Relaxed structures: BeAl2O4

Shear strain was applied to BeAl2O4 between [001] and [100]. The strain is the decrease of the right angle between them, in hundredths of a radian. Only the atoms relaxed in the strained cells.

BeAl2O4 (Pnma), relaxed in PBE (VASP):
{"group": "Pnma", "cell": {"a": 9.5, "b": 5.529, "c": 4.464}, "sites": [["Al", "4a", 0, 0, 0], ["Al", "4c", 0.2272, 0.25, 0.5052], ["Be", "4c", 0.0925, 0.75, 0.5668], ["O", "4c", 0.0665, 0.25, 0.2593], ["O", "4c", 0.0905, 0.75, 0.2132], ["O", "8d", 0.1631, 0.516, 0.7426]]}

BeAl2O4 (Pnma), +1.12% shear strain between [001] and [100], relaxed in PBE (VASP):
{"group": "P2_1/m", "cell": {"a": 4.464, "b": 5.529, "c": 9.501, "beta": 90.64}, "sites": [["Al", "2a", 0, 0, 0], ["Al", "2d", 0.5, 0, 0.5], ["Al", "2e", 0.0061, 0.75, 0.7274], ["Al", "2e", 0.4957, 0.75, 0.2269], ["Be", "2e", 0.0668, 0.25, 0.5922], ["Be", "2e", 0.4332, 0.25, 0.0927], ["O", "2e", 0.2131, 0.75, 0.9098], ["O", "2e", 0.2401, 0.25, 0.4335], ["O", "2e", 0.2585, 0.25, 0.9334], ["O", "2e", 0.2867, 0.75, 0.4093], ["O", "4f", 0.2431, 0.0159, 0.663], ["O", "4f", 0.2579, 0.0161, 0.1631]]}

BeAl2O4 (Pnma), +2.25% shear strain between [001] and [100], relaxed in PBE (VASP):
{"group": "P2_1/m", "cell": {"a": 4.464, "b": 5.529, "c": 9.501, "beta": 91.29}, "sites": [["Al", "2a", 0, 0, 0], ["Al", "2d", 0.5, 0, 0.5], ["Al", "2e", 0.0071, 0.75, 0.7276], ["Al", "2e", 0.4966, 0.75, 0.2266], ["Be", "2e", 0.0667, 0.25, 0.592], ["Be", "2e", 0.4332, 0.25, 0.0929], ["O", "2e", 0.2131, 0.75, 0.91], ["O", "2e", 0.2395, 0.25, 0.4335], ["O", "2e", 0.2577, 0.25, 0.9334], ["O", "2e", 0.2866, 0.75, 0.4091], ["O", "4f", 0.2435, 0.0158, 0.6629], ["O", "4f", 0.2586, 0.0162, 0.1632]]}

BeAl2O4 (Pnma), +3.38% shear strain between [001] and [100], relaxed in PBE (VASP):
{"group": "P2_1/m", "cell": {"a": 4.464, "b": 5.529, "c": 9.502, "beta": 91.94}, "sites": [["Al", "2a", 0, 0, 0], ["Al", "2d", 0.5, 0, 0.5], ["Al", "2e", 0.008, 0.75, 0.7278], ["Al", "2e", 0.4976, 0.75, 0.2263], ["Be", "2e", 0.0666, 0.25, 0.5917], ["Be", "2e", 0.4332, 0.25, 0.0931], ["O", "2e", 0.2131, 0.75, 0.9102], ["O", "2e", 0.239, 0.25, 0.4335], ["O", "2e", 0.2569, 0.25, 0.9334], ["O", "2e", 0.2864, 0.75, 0.4089], ["O", "4f", 0.2438, 0.0157, 0.6628], ["O", "4f", 0.2592, 0.0163, 0.1632]]}
